Relaxed structures: ScAlO3

Biaxial strain was applied to ScAlO3 in the (100) plane. Positive strain is tensile. Indices refer to the conventional cell of the ordered crystal (P21/m). The atoms and the rest of the lattice relaxed, so that the only stress is the imposed one.

ScAlO3 (P21/m), relaxed in r2SCAN+D3(BJ)-ATM (our DFT code):
{"group": "P2_1/m", "cell": {"a": 5.144, "b": 3.23, "c": 7.42, "beta": 107.37}, "sites": [["Al", "2e", 0.4752, 0.75, 0.8348], ["O", "2e", 0.1951, 0.75, 0.6119], ["O", "2e", 0.2339, 0.25, 0.2419], ["O", "2e", 0.3489, 0.25, 0.8939], ["Sc", "2e", 0.0475, 0.75, 0.3255]]}

ScAlO3 (P21/m), -3% biaxial strain in the (100) plane, relaxed in r2SCAN (our DFT code):
{"group": "P2_1/m", "cell": {"a": 5.28, "b": 3.139, "c": 7.211, "beta": 106.12}, "sites": [["Al", "2e", 0.4697, 0.75, 0.8298], ["O", "2e", 0.1937, 0.75, 0.6099], ["O", "2e", 0.2431, 0.25, 0.2461], ["O", "2e", 0.3431, 0.25, 0.8972], ["Sc", "2e", 0.044, 0.75, 0.3201]]}

ScAlO3 (P21/m), -3% biaxial strain in the (100) plane, relaxed in PBEsol (our DFT code):
{"group": "P2_1/m", "cell": {"a": 5.28, "b": 3.129, "c": 7.215, "beta": 106.11}, "sites": [["Al", "2e", 0.4697, 0.75, 0.8292], ["O", "2e", 0.1926, 0.75, 0.6093], ["O", "2e", 0.243, 0.25, 0.2479], ["O", "2e", 0.3403, 0.25, 0.8977], ["Sc", "2e", 0.0441, 0.75, 0.3208]]}

ScAlO3 (P21/m), -3% biaxial strain in the (100) plane, relaxed in LDA (CP2K):
{"group": "P2_1/m", "cell": {"a": 5.229, "b": 3.098, "c": 7.149, "beta": 106.21}, "sites": [["Al", "2e", 0.4697, 0.75, 0.8295], ["O", "2e", 0.1926, 0.75, 0.6095], ["O", "2e", 0.2431, 0.25, 0.2472], ["O", "2e", 0.34, 0.25, 0.8981], ["Sc", "2e", 0.0439, 0.75, 0.3203]]}

ScAlO3 (P21/m), -1.5% biaxial strain in the (100) plane, relaxed in r2SCAN (our DFT code):
{"group": "P2_1/m", "cell": {"a": 5.218, "b": 3.187, "c": 7.323, "beta": 106.73}, "sites": [["Al", "2e", 0.4721, 0.75, 0.8323], ["O", "2e", 0.194, 0.75, 0.6111], ["O", "2e", 0.2391, 0.25, 0.2442], ["O", "2e", 0.3459, 0.25, 0.8954], ["Sc", "2e", 0.046, 0.75, 0.323]]}

ScAlO3 (P21/m), -1.5% biaxial strain in the (100) plane, relaxed in PBEsol (our DFT code):
{"group": "P2_1/m", "cell": {"a": 5.217, "b": 3.177, "c": 7.327, "beta": 106.73}, "sites": [["Al", "2e", 0.4722, 0.75, 0.8317], ["O", "2e", 0.1929, 0.75, 0.6105], ["O", "2e", 0.239, 0.25, 0.2461], ["O", "2e", 0.3431, 0.25, 0.8958], ["Sc", "2e", 0.0462, 0.75, 0.3238]]}

ScAlO3 (P21/m), -1.5% biaxial strain in the (100) plane, relaxed in LDA (CP2K):
{"group": "P2_1/m", "cell": {"a": 5.165, "b": 3.146, "c": 7.259, "beta": 106.84}, "sites": [["Al", "2e", 0.4723, 0.75, 0.8321], ["O", "2e", 0.1929, 0.75, 0.6107], ["O", "2e", 0.2389, 0.25, 0.2453], ["O", "2e", 0.3426, 0.25, 0.8962], ["Sc", "2e", 0.046, 0.75, 0.3233]]}

ScAlO3 (P21/m), +1.5% biaxial strain in the (100) plane, relaxed in r2SCAN (our DFT code):
{"group": "P2_1/m", "cell": {"a": 5.097, "b": 3.284, "c": 7.546, "beta": 108.07}, "sites": [["Al", "2e", 0.4783, 0.75, 0.8368], ["O", "2e", 0.1945, 0.75, 0.6131], ["O", "2e", 0.2301, 0.25, 0.2408], ["O", "2e", 0.3534, 0.25, 0.8921], ["Sc", "2e", 0.0488, 0.75, 0.3281]]}

ScAlO3 (P21/m), +1.5% biaxial strain in the (100) plane, relaxed in PBEsol (our DFT code):
{"group": "P2_1/m", "cell": {"a": 5.094, "b": 3.274, "c": 7.55, "beta": 108.08}, "sites": [["Al", "2e", 0.4783, 0.75, 0.8363], ["O", "2e", 0.1933, 0.75, 0.6123], ["O", "2e", 0.2301, 0.25, 0.2428], ["O", "2e", 0.3505, 0.25, 0.8922], ["Sc", "2e", 0.0492, 0.75, 0.329]]}

ScAlO3 (P21/m), +1.5% biaxial strain in the (100) plane, relaxed in LDA (CP2K):
{"group": "P2_1/m", "cell": {"a": 5.04, "b": 3.242, "c": 7.48, "beta": 108.17}, "sites": [["Al", "2e", 0.4784, 0.75, 0.8368], ["O", "2e", 0.1933, 0.75, 0.6127], ["O", "2e", 0.2299, 0.25, 0.2422], ["O", "2e", 0.3497, 0.25, 0.8927], ["Sc", "2e", 0.0495, 0.75, 0.3288]]}

ScAlO3 (P21/m), +3% biaxial strain in the (100) plane, relaxed in r2SCAN (our DFT code):
{"group": "P2_1/m", "cell": {"a": 5.038, "b": 3.333, "c": 7.657, "beta": 108.79}, "sites": [["Al", "2e", 0.4819, 0.75, 0.8389], ["O", "2e", 0.1946, 0.75, 0.6139], ["O", "2e", 0.225, 0.25, 0.2391], ["O", "2e", 0.3582, 0.25, 0.8905], ["Sc", "2e", 0.0494, 0.75, 0.3302]]}

ScAlO3 (P21/m), +3% biaxial strain in the (100) plane, relaxed in PBEsol (our DFT code):
{"group": "P2_1/m", "cell": {"a": 5.033, "b": 3.323, "c": 7.661, "beta": 108.8}, "sites": [["Al", "2e", 0.482, 0.75, 0.8383], ["O", "2e", 0.1935, 0.75, 0.613], ["O", "2e", 0.2249, 0.25, 0.2412], ["O", "2e", 0.3554, 0.25, 0.8906], ["Sc", "2e", 0.05, 0.75, 0.3312]]}

ScAlO3 (P21/m), +3% biaxial strain in the (100) plane, relaxed in r2SCAN+D3(BJ)-ATM (our DFT code):
{"group": "P2_1/m", "cell": {"a": 5.022, "b": 3.326, "c": 7.643, "beta": 108.78}, "sites": [["Al", "2e", 0.4822, 0.75, 0.8391], ["O", "2e", 0.1957, 0.75, 0.6136], ["O", "2e", 0.2237, 0.25, 0.2383], ["O", "2e", 0.3579, 0.25, 0.8906], ["Sc", "2e", 0.0494, 0.75, 0.3301]]}

ScAlO3 (P21/m), +3% biaxial strain in the (100) plane, relaxed in LDA (CP2K):
{"group": "P2_1/m", "cell": {"a": 4.978, "b": 3.29, "c": 7.591, "beta": 108.9}, "sites": [["Al", "2e", 0.4824, 0.75, 0.8389], ["O", "2e", 0.1936, 0.75, 0.6133], ["O", "2e", 0.2241, 0.25, 0.2403], ["O", "2e", 0.3547, 0.25, 0.8909], ["Sc", "2e", 0.0502, 0.75, 0.331]]}

ScAlO3 (P21/m), +3% biaxial strain in the (100) plane, other dimensions held, relaxed in r2SCAN (our DFT code):
{"group": "P2_1/m", "cell": {"a": 5.171, "b": 3.333, "c": 7.657, "beta": 107.87}, "sites": [["Al", "2e", 0.4771, 0.75, 0.8358], ["O", "2e", 0.1894, 0.75, 0.6144], ["O", "2e", 0.2352, 0.25, 0.2444], ["O", "2e", 0.3573, 0.25, 0.8909], ["Sc", "2e", 0.0489, 0.75, 0.3294]]}

ScAlO3 (P21/m), +3% biaxial strain in the (100) plane, other dimensions held, relaxed in PBEsol (our DFT code):
{"group": "P2_1/m", "cell": {"a": 5.169, "b": 3.323, "c": 7.661, "beta": 107.88}, "sites": [["Al", "2e", 0.4774, 0.75, 0.8351], ["O", "2e", 0.1883, 0.75, 0.6134], ["O", "2e", 0.2347, 0.25, 0.2463], ["O", "2e", 0.3548, 0.25, 0.8908], ["Sc", "2e", 0.0492, 0.75, 0.3304]]}

ScAlO3 (P21/m), +3% biaxial strain in the (100) plane, other dimensions held, relaxed in LDA (CP2K):
{"group": "P2_1/m", "cell": {"a": 5.116, "b": 3.29, "c": 7.591, "beta": 107.97}, "sites": [["Al", "2e", 0.4777, 0.75, 0.8355], ["O", "2e", 0.1884, 0.75, 0.6136], ["O", "2e", 0.234, 0.25, 0.2456], ["O", "2e", 0.3539, 0.25, 0.8912], ["Sc", "2e", 0.0489, 0.75, 0.33]]}
